CoRuSi2Ge2 (R-3m)

CoRuSi2Ge2 was derived from CoNiSi4 (R-3m; itself made from NiSi2 by substitution) by making a 2 + 2 superlattice of Si and Ge (0001) planes ({111} on the underlying cubic axes), then replacing Ni by Ru.

Method
We optimised the atoms and lattice with plane-wave PBEsol in VASP, keeping the symmetry. For comparison we relaxed it with the machine-learned potential PET-OMat-S.

Computing times, on virtual CPUs of a shared server
Method | k-points | One run
PBEsol (VASP) | 9×9×9 | 2.6 min on 1 CPU
PET-OMat-S | n/a | under 1 s on 1 CPU
One run is the wall time to compute the 6-atom cell from scratch, at fixed geometry with those k-points, plus any analysis of its bands, orbitals and charges, which differs between methods.

A machine-learned potential finds that this structure, once disturbed, distorts and gains at least 34 meV per atom. The density of states is a broadened average over interpolated bands, and can be 20% or more from the value at the Fermi level itself. The properties listed below are for a state with no moment on Co.

Properties
Method | Formation energy (eV/atom) | Volume per atom (Å³) | Bulk modulus (GPa) | Density of states at E_F (states/eV per atom)
PBEsol | −0.266 | 14.52 | n/a | 0.31
PET-OMat-S | −0.185 | 15.10 | 142 | n/a

It has no band gap in PBEsol.

Stability
At 0 K, PET-OMat-S finds it unstable, with imaginary vibration in a supercell of 24 atoms (down to 118i cm⁻¹).

Structure
The crystal is trigonal (R-3m). Its primitive cell in POSCAR format:
CoRuSi2Ge2
1.0
3.7969 0 0
-1.8984 3.2882 0
-1.8984 1.0961 6.9762
Ge Si Co Ru
2 2 1 1
Direct
0.6104 0.3896 0.8313
0.3896 0.6104 0.1687
0.8719 0.1281 0.6158
0.1281 0.8719 0.3842
0.5 0.5 0.5
0 0 0